Relaxed structures: TlAlPAs

In TlAlPAs, every Tl atom was replaced by Sc, Y or La. Each began in the structure of TlAlPAs, and the atoms and the lattice relaxed within its symmetry.

TlAlPAs (R3m), relaxed in MS1 (VASP):
{"group": "R3m", "cell": {"a": 4.152, "c": 40.632}, "sites": [["Al", "3a", 0, 0, 0.2473], ["Al", "3a", 0, 0, 0.5006], ["As", "3a", 0, 0, 0.1864], ["As", "3a", 0, 0, 0.9326], ["P", "3a", 0, 0, 0.4426], ["P", "3a", 0, 0, 0.689], ["Tl", "3a", 0, 0, 0.7527], ["Tl", "3a", 0, 0, 0.9989]]}

TlAlPAs (R3m), relaxed in rev-vdW-DF2 (CP2K):
{"group": "R3m", "cell": {"a": 4.186, "c": 41.062}, "sites": [["Al", "3a", 0, 0, 0.4991], ["Al", "3a", 0, 0, 0.753], ["As", "3a", 0, 0, 0.0681], ["As", "3a", 0, 0, 0.8137], ["P", "3a", 0, 0, 0.3109], ["P", "3a", 0, 0, 0.5567], ["Tl", "3a", 0, 0, 0.0013], ["Tl", "3a", 0, 0, 0.247]]}

ScAlPAs (R3m), relaxed in PBEsol (our DFT code):
{"group": "R3m", "cell": {"a": 4.054, "c": 40.571}, "sites": [["Al", "3a", 0, 0, 0.4999], ["Al", "3a", 0, 0, 0.7527], ["As", "3a", 0, 0, 0.0658], ["As", "3a", 0, 0, 0.8134], ["P", "3a", 0, 0, 0.3111], ["P", "3a", 0, 0, 0.5583], ["Sc", "3a", 0, 0, 0.0006], ["Sc", "3a", 0, 0, 0.2482]]}

ScAlPAs (R3m), relaxed in r2SCAN+D3(BJ)-ATM (our DFT code):
{"group": "R3m", "cell": {"a": 4.06, "c": 40.618}, "sites": [["Al", "3a", 0, 0, 0.2471], ["Al", "3a", 0, 0, 0.5004], ["As", "3a", 0, 0, 0.1867], ["As", "3a", 0, 0, 0.9337], ["P", "3a", 0, 0, 0.4421], ["P", "3a", 0, 0, 0.6889], ["Sc", "3a", 0, 0, 0.752], ["Sc", "3a", 0, 0, 0.9991]]}

ScAlPAs (R3m), relaxed in MS1 (VASP):
{"group": "R3m", "cell": {"a": 4.107, "c": 40.987}, "sites": [["Al", "3a", 0, 0, 0.4997], ["Al", "3a", 0, 0, 0.7532], ["As", "3a", 0, 0, 0.0665], ["As", "3a", 0, 0, 0.8136], ["P", "3a", 0, 0, 0.311], ["P", "3a", 0, 0, 0.5577], ["Sc", "3a", 0, 0, 0.0006], ["Sc", "3a", 0, 0, 0.2478]]}

ScAlPAs (R3m), relaxed in HSE06 (our DFT code):
{"group": "R3m", "cell": {"a": 4.079, "c": 40.72}, "sites": [["Al", "3a", 0, 0, 0.2471], ["Al", "3a", 0, 0, 0.5003], ["As", "3a", 0, 0, 0.1866], ["As", "3a", 0, 0, 0.9337], ["P", "3a", 0, 0, 0.442], ["P", "3a", 0, 0, 0.6889], ["Sc", "3a", 0, 0, 0.7522], ["Sc", "3a", 0, 0, 0.9993]]}

YAlPAs (R3m), unstable to distortion according to a learned potential, relaxed in r2SCAN (our DFT code):
{"group": "R3m", "cell": {"a": 4.18, "c": 42.567}, "sites": [["Al", "3a", 0, 0, 0.4977], ["Al", "3a", 0, 0, 0.7553], ["As", "3a", 0, 0, 0.0702], ["As", "3a", 0, 0, 0.8132], ["P", "3a", 0, 0, 0.3105], ["P", "3a", 0, 0, 0.5533], ["Y", "3a", 0, 0, 0.0035], ["Y", "3a", 0, 0, 0.2463]]}

YAlPAs (R3m), unstable to distortion according to a learned potential, relaxed in PBEsol (our DFT code):
{"group": "R3m", "cell": {"a": 4.149, "c": 42.404}, "sites": [["Al", "3a", 0, 0, 0.2449], ["Al", "3a", 0, 0, 0.5022], ["As", "3a", 0, 0, 0.1868], ["As", "3a", 0, 0, 0.9301], ["P", "3a", 0, 0, 0.4464], ["P", "3a", 0, 0, 0.6895], ["Y", "3a", 0, 0, 0.7533], ["Y", "3a", 0, 0, 0.9966]]}

YAlPAs (R3m), unstable to distortion according to a learned potential, relaxed in r2SCAN+D3(BJ)-ATM (our DFT code):
{"group": "R3m", "cell": {"a": 4.161, "c": 42.459}, "sites": [["Al", "3a", 0, 0, 0.2447], ["Al", "3a", 0, 0, 0.5024], ["As", "3a", 0, 0, 0.1869], ["As", "3a", 0, 0, 0.9297], ["P", "3a", 0, 0, 0.4468], ["P", "3a", 0, 0, 0.6895], ["Y", "3a", 0, 0, 0.7536], ["Y", "3a", 0, 0, 0.9964]]}

YAlPAs (R3m), unstable to distortion according to a learned potential, relaxed in MS1 (VASP):
{"group": "R3m", "cell": {"a": 4.202, "c": 42.682}, "sites": [["Al", "3a", 0, 0, 0.2447], ["Al", "3a", 0, 0, 0.5021], ["As", "3a", 0, 0, 0.1867], ["As", "3a", 0, 0, 0.9298], ["P", "3a", 0, 0, 0.4465], ["P", "3a", 0, 0, 0.6896], ["Y", "3a", 0, 0, 0.7538], ["Y", "3a", 0, 0, 0.9969]]}

YAlPAs (R3m), unstable to distortion according to a learned potential, relaxed in HSE06 (our DFT code):
{"group": "R3m", "cell": {"a": 4.181, "c": 42.525}, "sites": [["Al", "3a", 0, 0, 0.4977], ["Al", "3a", 0, 0, 0.7553], ["As", "3a", 0, 0, 0.0702], ["As", "3a", 0, 0, 0.8133], ["P", "3a", 0, 0, 0.3105], ["P", "3a", 0, 0, 0.5535], ["Y", "3a", 0, 0, 0.0033], ["Y", "3a", 0, 0, 0.2463]]}

LaAlPAs (R3m), unstable to distortion according to a learned potential, relaxed in PBEsol (our DFT code):
{"group": "R3m", "cell": {"a": 4.21, "c": 44.338}, "sites": [["Al", "3a", 0, 0, 0.496], ["Al", "3a", 0, 0, 0.7573], ["As", "3a", 0, 0, 0.0732], ["As", "3a", 0, 0, 0.8129], ["La", "3a", 0, 0, 0.0057], ["La", "3a", 0, 0, 0.2456], ["P", "3a", 0, 0, 0.3099], ["P", "3a", 0, 0, 0.5495]]}

LaAlPAs (R3m), unstable to distortion according to a learned potential, relaxed in r2SCAN+D3(BJ)-ATM (our DFT code):
{"group": "R3m", "cell": {"a": 4.226, "c": 44.472}, "sites": [["Al", "3a", 0, 0, 0.4958], ["Al", "3a", 0, 0, 0.7575], ["As", "3a", 0, 0, 0.0737], ["As", "3a", 0, 0, 0.8128], ["La", "3a", 0, 0, 0.006], ["La", "3a", 0, 0, 0.2452], ["P", "3a", 0, 0, 0.3099], ["P", "3a", 0, 0, 0.549]]}

LaAlPAs (R3m), unstable to distortion according to a learned potential, relaxed in MS1 (VASP):
{"group": "R3m", "cell": {"a": 4.266, "c": 44.559}, "sites": [["Al", "3a", 0, 0, 0.2426], ["Al", "3a", 0, 0, 0.5037], ["As", "3a", 0, 0, 0.187], ["As", "3a", 0, 0, 0.9267], ["La", "3a", 0, 0, 0.7549], ["La", "3a", 0, 0, 0.9946], ["P", "3a", 0, 0, 0.4504], ["P", "3a", 0, 0, 0.6901]]}

LaAlPAs (R3m), unstable to distortion according to a learned potential, relaxed in HSE06 (our DFT code):
{"group": "R3m", "cell": {"a": 4.257, "c": 44.437}, "sites": [["Al", "3a", 0, 0, 0.2425], ["Al", "3a", 0, 0, 0.504], ["As", "3a", 0, 0, 0.187], ["As", "3a", 0, 0, 0.9265], ["La", "3a", 0, 0, 0.7549], ["La", "3a", 0, 0, 0.9944], ["P", "3a", 0, 0, 0.4506], ["P", "3a", 0, 0, 0.6901]]}

LaAlPAs (R3m), unstable to distortion according to a learned potential, relaxed in rev-vdW-DF2 (CP2K):
{"group": "R3m", "cell": {"a": 4.267, "c": 44.82}, "sites": [["Al", "3a", 0, 0, 0.4962], ["Al", "3a", 0, 0, 0.7573], ["As", "3a", 0, 0, 0.0732], ["As", "3a", 0, 0, 0.813], ["La", "3a", 0, 0, 0.0056], ["La", "3a", 0, 0, 0.2455], ["P", "3a", 0, 0, 0.3098], ["P", "3a", 0, 0, 0.5494]]}

LaAlPAs (R3m), held on the lattice of TlAlPAs, relaxed in r2SCAN (our DFT code):
{"group": "R3m", "cell": {"a": 4.141, "c": 40.586}, "sites": [["Al", "3a", 0, 0, 0.2447], ["Al", "3a", 0, 0, 0.5065], ["As", "3a", 0, 0, 0.1869], ["As", "3a", 0, 0, 0.9238], ["La", "3a", 0, 0, 0.7549], ["La", "3a", 0, 0, 0.9934], ["P", "3a", 0, 0, 0.451], ["P", "3a", 0, 0, 0.6888]]}

LaAlPAs (R3m), held on the lattice of TlAlPAs, relaxed in PBEsol (our DFT code):
{"group": "R3m", "cell": {"a": 4.131, "c": 40.403}, "sites": [["Al", "3a", 0, 0, 0.4933], ["Al", "3a", 0, 0, 0.7548], ["As", "3a", 0, 0, 0.0762], ["As", "3a", 0, 0, 0.8132], ["La", "3a", 0, 0, 0.0065], ["La", "3a", 0, 0, 0.2453], ["P", "3a", 0, 0, 0.3114], ["P", "3a", 0, 0, 0.5493]]}

LaAlPAs (R3m), held on the lattice of TlAlPAs, relaxed in r2SCAN+D3(BJ)-ATM (our DFT code):
{"group": "R3m", "cell": {"a": 4.125, "c": 40.432}, "sites": [["Al", "3a", 0, 0, 0.4933], ["Al", "3a", 0, 0, 0.7552], ["As", "3a", 0, 0, 0.0764], ["As", "3a", 0, 0, 0.8131], ["La", "3a", 0, 0, 0.0068], ["La", "3a", 0, 0, 0.2451], ["P", "3a", 0, 0, 0.3113], ["P", "3a", 0, 0, 0.5489]]}

LaAlPAs (R3m), held on the lattice of TlAlPAs, relaxed in MS1 (VASP):
{"group": "R3m", "cell": {"a": 4.152, "c": 40.632}, "sites": [["Al", "3a", 0, 0, 0.4939], ["Al", "3a", 0, 0, 0.7551], ["As", "3a", 0, 0, 0.0757], ["As", "3a", 0, 0, 0.8131], ["La", "3a", 0, 0, 0.0062], ["La", "3a", 0, 0, 0.2452], ["P", "3a", 0, 0, 0.3113], ["P", "3a", 0, 0, 0.5495]]}

LaAlPAs (R3m), held on the lattice of TlAlPAs, relaxed in HSE06 (our DFT code):
{"group": "R3m", "cell": {"a": 4.137, "c": 40.495}, "sites": [["Al", "3a", 0, 0, 0.2446], ["Al", "3a", 0, 0, 0.5066], ["As", "3a", 0, 0, 0.1867], ["As", "3a", 0, 0, 0.9239], ["La", "3a", 0, 0, 0.755], ["La", "3a", 0, 0, 0.9935], ["P", "3a", 0, 0, 0.4509], ["P", "3a", 0, 0, 0.6888]]}
